Relaxed structures: YLuO3

Films of YLuO3 with (11-20) faces were cut to different thicknesses. Each has the bulk's composition, and bare surfaces. The in-plane lattice was held at the bulk's, and all atoms relaxed.

The (11-20) surface of YLuO3 (P-3m1), 3.6 Å film, relaxed in PBE (VASP):
20
Lattice="11.6523 0 0 0 6.2671 0 0 0 14.8091" pbc="T T F"
O 2.084 1.037 6.373
O 8.042 1.097 6.382
O 3.61 5.17 6.382
O 9.568 5.23 6.373
Y 4.294 1.08 6.697
Y 7.358 5.187 6.697
Lu 10.187 1.093 6.762
Lu 1.465 5.174 6.762
O 0 3.134 6.883
O 5.826 3.134 6.934
O 0 0 7.926
O 5.826 0 7.875
Lu 1.465 2.041 8.047
Lu 10.187 4.226 8.047
Y 7.358 2.054 8.112
Y 4.294 4.213 8.112
O 3.61 2.037 8.427
O 9.568 2.096 8.437
O 2.084 4.171 8.437
O 8.042 4.23 8.427

The (11-20) surface of YLuO3 (P-3m1), 5.4 Å film, relaxed in PBE (VASP):
30
Lattice="11.6523 0 0 0 6.2671 0 0 0 16.6183" pbc="T T F"
O 7.966 1.008 6.333
O 3.686 5.259 6.333
O 1.937 0.976 6.394
O 9.716 5.292 6.394
Y 4.131 1.081 6.518
Y 7.521 5.186 6.518
Lu 10.108 1.092 6.597
Lu 1.544 5.175 6.597
O 0 3.134 6.842
O 5.826 3.134 6.812
O 0 0 8.309
O 5.826 0 8.309
O 3.567 2.018 8.309
O 9.498 2.023 8.309
Lu 1.314 2.087 8.309
Y 7.162 2.065 8.309
O 2.154 4.244 8.309
Y 4.49 4.202 8.309
O 8.086 4.249 8.309
Lu 10.338 4.18 8.309
O 0 3.134 9.776
O 5.826 3.134 9.806
Lu 10.108 1.092 10.021
Lu 1.544 5.175 10.021
Y 4.131 1.081 10.101
Y 7.521 5.186 10.101
O 1.937 0.976 10.224
O 9.716 5.292 10.224
O 7.966 1.008 10.285
O 3.686 5.259 10.285

The (11-20) surface of YLuO3 (P-3m1), 7.2 Å film, relaxed in PBE (VASP):
40
Lattice="11.6523 0 0 0 6.2671 0 0 0 18.4274" pbc="T T F"
O 8.102 1.066 6.304
O 3.55 5.201 6.304
O 2.019 1.032 6.438
O 9.634 5.235 6.438
Y 4.231 1.078 6.551
Y 7.421 5.189 6.551
Lu 10.229 1.07 6.699
O 5.826 3.134 6.734
Lu 1.423 5.197 6.699
O 0 3.134 6.888
O 5.826 0 7.812
O 0 0 8.128
Y 7.291 2.016 8.062
Y 4.361 4.251 8.062
Lu 1.467 2.094 8.19
Lu 10.186 4.173 8.19
O 3.773 2.09 8.345
O 7.879 4.177 8.345
O 9.603 2.066 8.372
O 2.049 4.201 8.372
O 7.879 1.044 10.083
O 2.049 1.068 10.055
O 3.773 5.223 10.083
O 9.603 5.199 10.055
Lu 10.186 1.039 10.238
Lu 1.467 5.228 10.238
O 0 3.134 10.299
Y 4.361 1.118 10.366
Y 7.291 5.149 10.366
O 5.826 3.134 10.615
O 0 0 11.539
O 5.826 0 11.694
Lu 1.423 2.063 11.728
Lu 10.229 4.204 11.728
Y 7.421 2.055 11.876
Y 4.231 4.212 11.876
O 9.634 2.102 11.989
O 2.019 4.165 11.989
O 3.55 2.068 12.123
O 8.102 4.199 12.123
